Relaxed structures: Fe2CoNi

Films of Fe2CoNi with (110) faces were cut to different thicknesses. Each has the bulk's composition, and bare surfaces. The in-plane lattice was held at the bulk's, and all atoms relaxed.

The (110) surface of Fe2CoNi (P4/mmm), 6.0 Å film, spin-polarized, relaxed in LDA (VASP):
12
Lattice="5.1933 0 0 0 4.037 0 0 0 17.0287" pbc="T T F"
Fe 1.268 2.018 6.474
Fe 3.925 2.018 6.474
Co 0 0 6.608
Ni 2.597 0 6.57
Fe 1.296 0 8.514
Fe 3.898 0 8.514
Co 0 2.018 8.514
Ni 2.597 2.018 8.514
Co 0 0 10.421
Ni 2.597 0 10.459
Fe 1.268 2.018 10.555
Fe 3.925 2.018 10.555
